Ca2HfMoO6 (Fm-3m)

Ca2HfMoO6 was modelled from Ba2HfMoO6 (I4/mmm) by replacing Ba by Ca.

Method
r2SCAN: meta-GGA DFT (VASP), gave the structure
SevenNet-0: machine-learned potential, relaxed for itself
rMS-RPBEl: meta-GGA DFT (VASP), relaxed for itself

Computing times, on virtual CPUs of a shared AMD EPYC server
Method | k-points | One run
r2SCAN (VASP) | 8×8×8 | not given
r2SCAN (GPAW) | 8×8×8 | 2.3 min on 8 CPUs
r2SCAN+rVV10 (VASP) | 8×8×8 | not given
rMS-RPBEl (VASP) | 8×8×8 | not given
HSE06 (VASP) | 4×4×4 | not given
MN12-SX (VASP) | 4×4×4 | not given
SevenNet-0 | n/a | under 1 s on 1 CPU
PBEsol+DMFT (w2dynamics) | 12×12×12 | not given
One run is the wall time to compute the 10-atom cell from scratch, at fixed geometry with those k-points, plus any analysis of its bands, orbitals and charges, which differs between methods. DMFT's k-points and times are for primitive cells, which can have fewer atoms, and one run covers its bands and all the iterations of its loop.

A machine-learned potential finds that this structure, once disturbed, distorts and gains at least 121 meV per atom. rMS-RPBEl is a regularised meta-GGA “made simple”, meant for molecules on metals. The density of states is a broadened average over interpolated bands, and can be 20% or more from the value at the Fermi level itself. A review of the runs doubts the formation energy and density of states from r2SCAN (VASP), r2SCAN+rVV10 (VASP) and rMS-RPBEl (VASP), as a missing or small moment may come from starting with too little spin, or none.

Structure
data_Ca2HfMoO6
_symmetry_space_group_name_H-M 'Fm-3m'
_symmetry_Int_Tables_number 225
_cell_length_a 8.001
_cell_length_b 8.001
_cell_length_c 8.001
_cell_angle_alpha 90
_cell_angle_beta 90
_cell_angle_gamma 90
loop_
_atom_site_label
_atom_site_fract_x
_atom_site_fract_y
_atom_site_fract_z
O1 0 0 0.2539
Mo1 0 0 0.5
Ca1 0.25 0.25 0.25
Hf1 0 0 0

Properties
Property | r2SCAN | SevenNet-0 | rMS-RPBEl
Formation energy (eV/atom) | −3.012 | n/a | −2.569
Volume per atom (Å³) | 12.80 | 13.47 | 13.09
Density of states at E_F (states/eV per atom) | 0.43 | n/a | 0.44

It has no band gap in r2SCAN, and the states at the Fermi level are mainly Mo d. Dynamical mean-field theory (PBEsol+DMFT in w2dynamics; U = 3.7 eV and J = 0.53 eV on Mo d; a static U of 8 eV on O p) describes the paramagnet at 600 K. Such results depend on U and J, and some true Mott insulators stay metals. The paramagnet is a metal whose quasiparticles are damped, so its mass enhancement is rough. It has a mass enhancement of 3.0 and unscreened d moments of up to 1.5 μB.

Stability
At 0 K, PBEsol in the program VASP finds a vibration that is very soft or unstable.